Computed properties of HfZrSiGe (Pm)

This crystal was modelled from HfTiSiGe (Pm; itself made from TiSi by substitution) by replacing Ti by Zr.

How was it computed?
We optimised the atoms and lattice with plane-wave PBEsol, keeping the symmetry. For comparison we relaxed it with the machine-learned potential MACE-MPA-0.

Computing times, on virtual CPUs of a shared Intel Xeon (Granite Rapids) server
Method | k-points | One run
PBEsol | 8×11×6 | 2.4 min on 6 CPUs
r2SCAN | 8×11×6 | 3.9 min on 2 CPUs
MACE-MPA-0 | n/a | under 1 s on 1 CPU
One run is the wall time to compute the 8-atom cell from scratch, at fixed geometry with those k-points, plus any analysis of its bands, orbitals and charges, which differs between methods.

The density of states is a broadened average over interpolated bands, and can be 20% or more from the value at the Fermi level itself.

Where are the atoms?
The crystal is monoclinic (Pm). Its primitive cell in extended XYZ format, in Å:
8
Lattice="-5.2248 -0.0001 -0.8964 0 -3.7707 0 1.4227 0 7.3328" pbc="T T T"
Si -1.312 0 5.386
Si -0.406 -1.885 1.407
Zr -2.249 -1.885 3.694
Zr -3.004 -1.885 -0.022
Ge -2.032 0 1.717
Ge 0.313 -1.885 5.076
Hf 0.526 -3.771 3.098
Hf 1.283 -3.771 6.819

What does the calculation predict?
Method | Formation energy (eV/atom) | Volume per atom (Å³) | Bulk modulus (GPa) | Density of states at E_F (states/eV per atom)
PBEsol | −0.875 | 17.46 | n/a | 0.27
MACE-MPA-0 | −0.802 | 17.93 | 141 | n/a

It has no band gap in PBEsol, and the states at the Fermi level are mainly Zr d and Hf d.

What is known of its stability?
At 0 K, MACE-MPA-0 finds no imaginary vibration in a supercell of 32 atoms.